Crystal record: Ta3Nb5N6 (Amm2)

Ta3Nb5N6 was built from Nb4N3 (I4/mmm) by replacing 37.5% of the Nb by Ta in an ordered pattern.

How was it computed?
PBEsol: plane-wave DFT (our DFT code), gave the structure
HSE06: hybrid DFT (our DFT code), relaxed for itself
PET-OMat-S: machine-learned potential, relaxed for itself

Computing times, on virtual CPUs of a shared AMD EPYC server
Method | k-points | One run
PBEsol (our DFT code) | 6×6×5 | 39 s on 1 CPU
TM (VASP) | 6×6×5 | not given
r2SCAN (our DFT code) | 6×6×5 | 44 s on 1 CPU
HSE06 (our DFT code) | 6×6×5 | 76 s on 6 CPUs
HSEsol (our DFT code) | 6×6×5 | 76 s on 6 CPUs
PET-OMat-S | n/a | under 1 s on 1 CPU
PBEsol+DMFT (w2dynamics) | 8×8×6 | not given
One run is the wall time to compute the 14-atom cell from scratch, at fixed geometry with those k-points, plus any analysis of its bands, orbitals and charges, which differs between methods. DMFT's k-points and times are for primitive cells, which can have fewer atoms, and one run covers its bands and all the iterations of its loop.

HSE06 tends to make a metal's bands too wide and its moments too large, so a GGA is often nearer to measurement. The density of states is a broadened average over interpolated bands, and can be 20% or more from the value at the Fermi level itself.

Where are the atoms?
data_Ta3Nb5N6
_symmetry_space_group_name_H-M 'Amm2'
_symmetry_Int_Tables_number 38
_cell_length_a 6.169
_cell_length_b 6.143
_cell_length_c 8.601
_cell_angle_alpha 90
_cell_angle_beta 90
_cell_angle_gamma 90
loop_
_atom_site_label
_atom_site_fract_x
_atom_site_fract_y
_atom_site_fract_z
N1 0 0 0.0045
N2 0.5 0 0.5008
N3 0.2515 0.2484 0.248
Nb1 0.2502 0.251 0.4987
Ta1 0 0 0.2556
Ta2 0.5 0 0.7532
Nb2 0 0 0.7504
Ta3 0.5 0 0.249

What is known of its stability?
At 0 K, PBEsol finds no imaginary vibration at the zone centre.

What does the calculation predict?
Property | PBEsol | HSE06 | PET-OMat-S
Formation energy (eV/atom) | −1.147 | −1.077 | −0.963
Volume per atom (Å³) | 11.64 | 11.66 | 12.16
Bulk modulus (GPa) | 313 | n/a | 275
Density of states within 0.4 eV of E_F (states/eV per atom) | 0.37 | 0.28 | n/a
Shear modulus (GPa) | 153 | n/a | 118
Debye temperature from elasticity (K) | 543 | n/a | 483

It has no band gap in PBEsol, and the states at the Fermi level are mainly Nb d and Ta d. It has none in HSE06 or HSEsol either. Dynamical mean-field theory (PBEsol+DMFT in w2dynamics; U = 3.1 eV and J = 0.48 eV on Nb d; a static U of 6 eV on N p) describes the paramagnet at 600 K. Such results depend on U and J, and some true Mott insulators stay metals. The paramagnet is a Fermi liquid. It has a mass enhancement of 1.1 and no large unscreened d moment.